Computed properties of Ti4ZrSe10 (P-3m1)

Ti4ZrSe10 was built from Hf4ZrSe10 (P-3m1; itself made from HfSe2 by substitution) by replacing Hf by Ti.

Method
PBE+D3(BJ): plane-wave DFT (VASP), gave the structure

Computing times, on virtual CPUs of a shared server
Method | k-points | One run
PBE+D3(BJ) (VASP) | 9×9×1 | 5.2 min on 2 CPUs
One run is the wall time to compute the 15-atom cell from scratch, at fixed geometry with those k-points, plus any analysis of its bands, orbitals and charges, which differs between methods.

The density of states is a broadened average over interpolated bands, and can be 20% or more from the value at the Fermi level itself.

Properties
Formation energy (eV/atom): PBE+D3(BJ) gives −1.151
Volume per atom (Å³): PBE+D3(BJ) gives 21.19
Density of states within 0.4 eV of E_F (states/eV per atom): PBE+D3(BJ) gives 0.31

It has no band gap in PBE+D3(BJ), and the states at the Fermi level are mainly Ti d and Se p.

Structure
The crystal is trigonal (P-3m1). Its primitive cell in extended XYZ format, in Å:
15
Lattice="-1.7671 -3.0607 0 3.5342 0 0 0 0 29.3789" pbc="T T T"
Se 0 -2.04 1.372
Se 1.767 -1.02 28.007
Se 0 -2.04 7.181
Se 1.767 -1.02 4.436
Se 0 -2.04 12.995
Se 1.767 -1.02 10.246
Se 0 -2.04 19.133
Se 1.767 -1.02 16.384
Se 0 -2.04 24.943
Se 1.767 -1.02 22.197
Zr 0 0 14.689
Ti 0 0 26.475
Ti 0 0 2.904
Ti 0 0 8.715
Ti 0 0 20.664